Relaxed structures: NaAgGa2S4

In NaAgGa2S4, every Ga atom was replaced by Al or In. Each began in the structure of NaAgGa2S4, and the atoms and the lattice relaxed within its symmetry.

NaAgGa2S4 (I-4), relaxed in LDA (VASP):
{"group": "I-4", "cell": {"a": 5.822, "c": 9.97}, "sites": [["Ag", "2d", 0, 0.5, 0.75], ["Ga", "2b", 0, 0, 0.5], ["Ga", "2c", 0, 0.5, 0.25], ["Na", "2a", 0, 0, 0], ["S", "8g", 0.2069, 0.2401, 0.3699]]}

NaAgGa2S4 (I-4), relaxed in vdW-DF3-opt2 (Quantum ESPRESSO):
{"group": "I-4", "cell": {"a": 5.977, "c": 9.965}, "sites": [["Ag", "2d", 0, 0.5, 0.75], ["Ga", "2b", 0, 0, 0.5], ["Ga", "2c", 0, 0.5, 0.25], ["Na", "2a", 0, 0, 0], ["S", "8g", 0.2041, 0.2421, 0.3709]]}

NaAgGa2S4 (I-4), relaxed in r2SCAN+rVV10 (our DFT code):
{"group": "I-4", "cell": {"a": 5.988, "c": 9.76}, "sites": [["Ag", "2d", 0, 0.5, 0.75], ["Ga", "2b", 0, 0, 0.5], ["Ga", "2c", 0, 0.5, 0.25], ["Na", "2a", 0, 0, 0], ["S", "8g", 0.2011, 0.2427, 0.371]]}

NaAgGa2S4 (I-4), relaxed in PBEsol+D3 (SIESTA):
{"group": "I-4", "cell": {"a": 5.979, "c": 9.597}, "sites": [["Ag", "2d", 0, 0.5, 0.75], ["Ga", "2b", 0, 0, 0.5], ["Ga", "2c", 0, 0.5, 0.25], ["Na", "2a", 0, 0, 0], ["S", "8g", 0.2075, 0.2417, 0.3706]]}

NaAgAl2S4 (I-4), relaxed in LDA (VASP):
{"group": "I-4", "cell": {"a": 5.803, "c": 9.955}, "sites": [["Ag", "2d", 0, 0.5, 0.75], ["Al", "2b", 0, 0, 0.5], ["Al", "2c", 0, 0.5, 0.25], ["Na", "2a", 0, 0, 0], ["S", "8g", 0.203, 0.2406, 0.3698]]}

NaAgAl2S4 (I-4), relaxed in vdW-DF3-opt2 (Quantum ESPRESSO):
{"group": "I-4", "cell": {"a": 5.944, "c": 9.918}, "sites": [["Ag", "2d", 0, 0.5, 0.75], ["Al", "2b", 0, 0, 0.5], ["Al", "2c", 0, 0.5, 0.25], ["Na", "2a", 0, 0, 0], ["S", "8g", 0.1981, 0.2429, 0.371]]}

NaAgAl2S4 (I-4), relaxed in r2SCAN+rVV10 (our DFT code):
{"group": "I-4", "cell": {"a": 5.951, "c": 9.781}, "sites": [["Ag", "2d", 0, 0.5, 0.75], ["Al", "2b", 0, 0, 0.5], ["Al", "2c", 0, 0.5, 0.25], ["Na", "2a", 0, 0, 0], ["S", "8g", 0.1963, 0.2433, 0.3711]]}

NaAgIn2S4 (I-4), relaxed in PBEsol (our DFT code) (doubtful: two programs disagree under PBEsol):
{"group": "I-4", "cell": {"a": 6.022, "c": 11.067}, "sites": [["Ag", "2d", 0, 0.5, 0.75], ["In", "2b", 0, 0, 0.5], ["In", "2c", 0, 0.5, 0.25], ["Na", "2a", 0, 0, 0], ["S", "8g", 0.2302, 0.2381, 0.369]]}

NaAgIn2S4 (I-4), relaxed in r2SCAN (our DFT code) (doubtful: two programs disagree under PBEsol):
{"group": "I-4", "cell": {"a": 6.1, "c": 11.023}, "sites": [["Ag", "2d", 0, 0.5, 0.75], ["In", "2b", 0, 0, 0.5], ["In", "2c", 0, 0.5, 0.25], ["Na", "2a", 0, 0, 0], ["S", "8g", 0.2261, 0.2413, 0.3705]]}

NaAgIn2S4 (I-4), relaxed in LDA (VASP):
{"group": "I-4", "cell": {"a": 5.935, "c": 11.005}, "sites": [["Ag", "2d", 0, 0.5, 0.75], ["In", "2b", 0, 0, 0.5], ["In", "2c", 0, 0.5, 0.25], ["Na", "2a", 0, 0, 0], ["S", "8g", 0.2332, 0.2386, 0.3693]]}

NaAgIn2S4 (I-4), relaxed in vdW-DF3-opt2 (Quantum ESPRESSO):
{"group": "I-4", "cell": {"a": 6.079, "c": 11.074}, "sites": [["Ag", "2d", 0, 0.5, 0.75], ["In", "2b", 0, 0, 0.5], ["In", "2c", 0, 0.5, 0.25], ["Na", "2a", 0, 0, 0], ["S", "8g", 0.2301, 0.2408, 0.3704]]}

NaAgIn2S4 (I-4), relaxed in r2SCAN+rVV10 (our DFT code):
{"group": "I-4", "cell": {"a": 6.084, "c": 10.9}, "sites": [["Ag", "2d", 0, 0.5, 0.75], ["In", "2b", 0, 0, 0.5], ["In", "2c", 0, 0.5, 0.25], ["Na", "2a", 0, 0, 0], ["S", "8g", 0.2278, 0.2416, 0.3706]]}

NaAgIn2S4 (I-4), relaxed in PBEsol+D3 (SIESTA):
{"group": "I-4", "cell": {"a": 6.003, "c": 11.005}, "sites": [["Ag", "2d", 0, 0.5, 0.75], ["In", "2b", 0, 0, 0.5], ["In", "2c", 0, 0.5, 0.25], ["Na", "2a", 0, 0, 0], ["S", "8g", 0.2341, 0.2405, 0.3703]]}

NaAgIn2S4 (I-4), held on the lattice of NaAgGa2S4, relaxed in HSE06 (our DFT code) (doubtful: two programs disagree under PBEsol):
{"group": "I-4", "cell": {"a": 5.98, "c": 10.065}, "sites": [["Ag", "2d", 0, 0.5, 0.75], ["In", "2b", 0, 0, 0.5], ["In", "2c", 0, 0.5, 0.25], ["Na", "2a", 0, 0, 0], ["S", "8g", 0.2343, 0.2448, 0.3725]]}

NaAgIn2S4 (I-4), held on the lattice of NaAgGa2S4, relaxed in PBEsol (our DFT code) (doubtful: two programs disagree under PBEsol):
{"group": "I-4", "cell": {"a": 5.907, "c": 10.022}, "sites": [["Ag", "2d", 0, 0.5, 0.75], ["In", "2b", 0, 0, 0.5], ["In", "2c", 0, 0.5, 0.25], ["Na", "2a", 0, 0, 0], ["S", "8g", 0.2396, 0.2426, 0.3714]]}

NaAgIn2S4 (I-4), held on the lattice of NaAgGa2S4, relaxed in r2SCAN (our DFT code) (doubtful: two programs disagree under PBEsol):
{"group": "I-4", "cell": {"a": 5.989, "c": 9.913}, "sites": [["Ag", "2d", 0, 0.5, 0.75], ["In", "2b", 0, 0, 0.5], ["In", "2c", 0, 0.5, 0.25], ["Na", "2a", 0, 0, 0], ["S", "8g", 0.2364, 0.2447, 0.3725]]}

NaAgIn2S4 (I-4), held on the lattice of NaAgGa2S4, relaxed in LDA (VASP):
{"group": "I-4", "cell": {"a": 5.823, "c": 9.97}, "sites": [["Ag", "2d", 0, 0.5, 0.75], ["In", "2b", 0, 0, 0.5], ["In", "2c", 0, 0.5, 0.25], ["Na", "2a", 0, 0, 0], ["S", "8g", 0.2419, 0.2434, 0.372]]}

NaAgIn2S4 (I-4), held on the lattice of NaAgGa2S4, relaxed in vdW-DF3-opt2 (Quantum ESPRESSO):
{"group": "I-4", "cell": {"a": 5.977, "c": 9.965}, "sites": [["Ag", "2d", 0, 0.5, 0.75], ["In", "2b", 0, 0, 0.5], ["In", "2c", 0, 0.5, 0.25], ["Na", "2a", 0, 0, 0], ["S", "8g", 0.2388, 0.2445, 0.3725]]}

NaAgIn2S4 (I-4), held on the lattice of NaAgGa2S4, relaxed in r2SCAN+rVV10 (our DFT code):
{"group": "I-4", "cell": {"a": 5.988, "c": 9.76}, "sites": [["Ag", "2d", 0, 0.5, 0.75], ["In", "2b", 0, 0, 0.5], ["In", "2c", 0, 0.5, 0.25], ["Na", "2a", 0, 0, 0], ["S", "8g", 0.2376, 0.2451, 0.3727]]}
